Relaxed structures: HfTi3C3N

In HfTi3C3N, one Hf atom in 4 was replaced by Na, Zr or Bi. All runs used one cell of 32 atoms, in which the atoms and the lattice relaxed.

HfTi3C3N (R3m), relaxed in r2SCAN (VASP):
{"group": "R3m", "cell": {"a": 3.113, "c": 30.286}, "sites": [["C", "3a", 0, 0, 0.2483], ["C", "3a", 0, 0, 0.4991], ["C", "3a", 0, 0, 0.7497], ["Hf", "3a", 0, 0, 0.6242], ["N", "3a", 0, 0, 0.0022], ["Ti", "3a", 0, 0, 0.1255], ["Ti", "3a", 0, 0, 0.3787], ["Ti", "3a", 0, 0, 0.8724]]}

Na substituting for Hf in HfTi3C3N (R3m), 1 in 4, relaxed in r2SCAN (VASP):
{"group": "R3m", "cell": {"a": 6.197, "c": 30.497}, "sites": [["C", "3a", 0, 0, 0.2495], ["C", "3a", 0, 0, 0.7481], ["C", "3a", 0, 0, 0.9992], ["C", "9b", 0.0021, 0.5011, 0.2501], ["C", "9b", 0.1671, 0.3342, 0.3316], ["C", "9b", 0.1712, 0.3424, 0.0797], ["Hf", "9b", 0.0005, 0.5002, 0.1242], ["N", "3a", 0, 0, 0.5019], ["N", "9b", 0.0129, 0.5064, 0.5048], ["Na", "3a", 0, 0, 0.1272], ["Ti", "3a", 0, 0, 0.3725], ["Ti", "3a", 0, 0, 0.6255], ["Ti", "3a", 0, 0, 0.8775], ["Ti", "9b", 0, 0.5, 0.6252], ["Ti", "9b", 0.0029, 0.5015, 0.8771], ["Ti", "9b", 0.1686, 0.3372, 0.7069]]}

Na substituting for Hf in HfTi3C3N (R3m), 1 in 4, relaxed in PBEsol (VASP):
{"group": "R3m", "cell": {"a": 6.148, "c": 30.271}, "sites": [["C", "3a", 0, 0, 0.2501], ["C", "3a", 0, 0, 0.5009], ["C", "3a", 0, 0, 0.7524], ["C", "9b", 0.0008, 0.5004, 0.5017], ["C", "9b", 0.0082, 0.5041, 0.754], ["C", "9b", 0.1677, 0.3354, 0.583], ["Hf", "9b", 0.1667, 0.3334, 0.7089], ["N", "3a", 0, 0, 0.9977], ["N", "9b", 0.1728, 0.3456, 0.3284], ["Na", "3a", 0, 0, 0.3729], ["Ti", "3a", 0, 0, 0.1277], ["Ti", "3a", 0, 0, 0.6222], ["Ti", "3a", 0, 0, 0.8747], ["Ti", "9b", 0.0033, 0.5017, 0.1267], ["Ti", "9b", 0.1667, 0.3333, 0.2083], ["Ti", "9b", 0.168, 0.336, 0.9562]]}

Zr substituting for Hf in HfTi3C3N (R3m), 1 in 4, relaxed in r2SCAN (VASP):
{"group": "R3m", "cell": {"a": 6.234, "c": 30.315}, "sites": [["C", "3a", 0, 0, 0.2497], ["C", "3a", 0, 0, 0.7483], ["C", "3a", 0, 0, 0.999], ["C", "9b", 0.0004, 0.5002, 0.2498], ["C", "9b", 0.1668, 0.3335, 0.3323], ["C", "9b", 0.1677, 0.3354, 0.0813], ["Hf", "9b", 0.1668, 0.3336, 0.4575], ["N", "3a", 0, 0, 0.5022], ["N", "9b", 0.0037, 0.5018, 0.5026], ["Ti", "3a", 0, 0, 0.3723], ["Ti", "3a", 0, 0, 0.6256], ["Ti", "3a", 0, 0, 0.8786], ["Ti", "9b", 0, 0.5, 0.6255], ["Ti", "9b", 0.0003, 0.5001, 0.3723], ["Ti", "9b", 0.1668, 0.3337, 0.2121], ["Zr", "3a", 0, 0, 0.124]]}

Zr substituting for Hf in HfTi3C3N (R3m), 1 in 4, relaxed in PBEsol (VASP):
{"group": "R3m", "cell": {"a": 6.185, "c": 30.06}, "sites": [["C", "3a", 0, 0, 0.25], ["C", "3a", 0, 0, 0.7478], ["C", "3a", 0, 0, 0.999], ["C", "9b", 0.0004, 0.5002, 0.2501], ["C", "9b", 0.1668, 0.3335, 0.3322], ["C", "9b", 0.1676, 0.3351, 0.0808], ["Hf", "9b", 0.1668, 0.3335, 0.4577], ["N", "3a", 0, 0, 0.5026], ["N", "9b", 0.0032, 0.5016, 0.5029], ["Ti", "3a", 0, 0, 0.3722], ["Ti", "3a", 0, 0, 0.6254], ["Ti", "3a", 0, 0, 0.8786], ["Ti", "9b", 0, 0.5, 0.6254], ["Ti", "9b", 0.0002, 0.5001, 0.3723], ["Ti", "9b", 0.1668, 0.3336, 0.212], ["Zr", "3a", 0, 0, 0.1242]]}

Bi substituting for Hf in HfTi3C3N (R3m), 1 in 4, relaxed in r2SCAN (VASP):
{"group": "R3m", "cell": {"a": 6.269, "c": 30.674}, "sites": [["Bi", "3a", 0, 0, 0.8787], ["C", "3a", 0, 0, 0.0009], ["C", "3a", 0, 0, 0.2515], ["C", "3a", 0, 0, 0.7502], ["C", "9b", 0.0006, 0.5003, 0.0015], ["C", "9b", 0.0155, 0.5078, 0.2539], ["C", "9b", 0.168, 0.3361, 0.0828], ["Hf", "9b", 0.0004, 0.5002, 0.8754], ["N", "3a", 0, 0, 0.4982], ["N", "9b", 0.1775, 0.355, 0.8279], ["Ti", "3a", 0, 0, 0.1208], ["Ti", "3a", 0, 0, 0.3745], ["Ti", "3a", 0, 0, 0.6294], ["Ti", "9b", 0.0013, 0.5006, 0.1205], ["Ti", "9b", 0.1669, 0.3337, 0.708], ["Ti", "9b", 0.1678, 0.3355, 0.9618]]}

Bi substituting for Hf in HfTi3C3N (R3m), 1 in 4, relaxed in PBEsol (VASP):
{"group": "R3m", "cell": {"a": 6.219, "c": 30.428}, "sites": [["Bi", "3a", 0, 0, 0.8786], ["C", "3a", 0, 0, 0.001], ["C", "3a", 0, 0, 0.2521], ["C", "3a", 0, 0, 0.7498], ["C", "9b", 0.0005, 0.5003, 0.0017], ["C", "9b", 0.0156, 0.5078, 0.2545], ["C", "9b", 0.1678, 0.3356, 0.0825], ["Hf", "9b", 0.0005, 0.5002, 0.8752], ["N", "3a", 0, 0, 0.4976], ["N", "9b", 0.1767, 0.3533, 0.8276], ["Ti", "3a", 0, 0, 0.1203], ["Ti", "3a", 0, 0, 0.3746], ["Ti", "3a", 0, 0, 0.6296], ["Ti", "9b", 0.0012, 0.5006, 0.1207], ["Ti", "9b", 0.1668, 0.3336, 0.7081], ["Ti", "9b", 0.1678, 0.3357, 0.9619]]}
